Crystal record: HfTiBr8 (P2)

This crystal was built from HfTiCl8 (P2; itself made from HfCl4 by substitution) by replacing Cl by Br.

Method
We optimised the atoms and lattice with plane-wave PBE+D3(BJ) in GPAW, keeping the symmetry. For comparison we relaxed it with the machine-learned potential SevenNet-l3i5+D3(BJ).

Computing times, on virtual CPUs of a shared server
Method | k-points | One run
PBE+D3(BJ) (GPAW) | 4×3×4 | 3.6 min on 4 CPUs
SevenNet-l3i5+D3(BJ) | n/a | under 1 s on 1 CPU
One run is the wall time to compute the 10-atom cell from scratch, at fixed geometry with those k-points, plus any analysis of its bands, orbitals and charges, which differs between methods.

The formation energy's elemental references include the Br2 molecule.

Properties
Property | PBE+D3(BJ) | SevenNet-l3i5+D3(BJ)
Band gap (eV) | 1.72 | n/a
Formation energy (eV/atom) | −1.529 | −1.515
Volume per atom (Å³) | 30.76 | 30.72
Bulk modulus (GPa) | n/a | 11

In PBE+D3(BJ) the gap is indirect; the valence edge is mainly Br p; the conduction edge is mainly Ti d.

Stability
At 0 K, SevenNet-l3i5+D3(BJ) finds no imaginary vibration in a supercell of 80 atoms.

Structure
The crystal is monoclinic (P2). Its primitive cell in extended XYZ format, in Å:
10
Lattice="6.3966 0 0.0272 0 7.6955 0 -2.0486 0 6.2392" pbc="T T T"
Br 1.128 4.668 1.675
Br 3.22 4.668 4.592
Br 4.432 6.682 1.509
Br -0.084 6.682 4.757
Br 3.115 1.091 4.667
Br 1.233 1.091 1.6
Br 4.25 2.965 1.705
Br 0.098 2.965 4.562
Ti 2.174 2.597 3.133
Hf -1.024 5.068 3.12

Hf has 6 Br at 2.48 to 2.79 Å; Ti has 6 Br at 2.35 to 2.74 Å.